Computed properties of BaMg3Ag2 (P6/mmm)

BaMg3Ag2 was modelled from SrMg3Ag2 (P6/mmm) by replacing Sr by Ba.

How was it computed?
The geometry is from r2SCAN (VASP, 520 eV cutoff) under symmetry constraints. Single-point runs followed with the hybrid HSE06 (VASP). Values from PBEsol (VASP) and the machine-learned potential PET-OMat-S follow a separate relaxation.

Computing times, on virtual CPUs of a shared Intel Xeon server
Method | k-points | One run
r2SCAN (VASP) | 7×7×8 | not given
r2SCAN (GPAW) | 7×7×8 | 2.4 min on 6 CPUs
PBEsol (VASP) | 7×7×8 | not given
v2-sregTM (VASP) | 7×7×8 | not given
HSE06 (VASP) | 6×6×8 | not given
PET-OMat-S | n/a | under 1 s on 1 CPU
One run is the wall time to compute the 6-atom cell from scratch, at fixed geometry with those k-points, plus any analysis of its bands, orbitals and charges, which differs between methods. HSE06 (VASP) takes its exact exchange from every second k-point along each axis.

HSE06 tends to make a metal's bands too wide and its moments too large, so a GGA is often nearer to measurement. The density of states is a broadened average over interpolated bands, and can be 20% or more from the value at the Fermi level itself.

Where are the atoms?
data_BaMg3Ag2
_symmetry_space_group_name_H-M 'P6/mmm'
_symmetry_Int_Tables_number 191
_cell_length_a 6.156
_cell_length_b 6.156
_cell_length_c 4.655
_cell_angle_alpha 90
_cell_angle_beta 90
_cell_angle_gamma 120
loop_
_atom_site_label
_atom_site_fract_x
_atom_site_fract_y
_atom_site_fract_z
Mg1 0 0.5 0.5
Ba1 0 0 0
Ag1 0.3333 0.6667 0

What does the calculation predict?
Property | r2SCAN | HSE06 | PBEsol | PET-OMat-S
Formation energy (eV/atom) | −0.183 | n/a | −0.199 | −0.217
Volume per atom (Å³) | 25.46 | n/a | 24.63 | 26.14
Bulk modulus (GPa) | n/a | n/a | n/a | 36
Density of states within 0.4 eV of E_F (states/eV per atom) | 0.56 | 0.48 | 0.57 | n/a

It has no band gap in r2SCAN. It has none in HSE06 either.

What is known of its stability?
At 0 K, PET-OMat-S finds no imaginary vibration in a supercell of 48 atoms.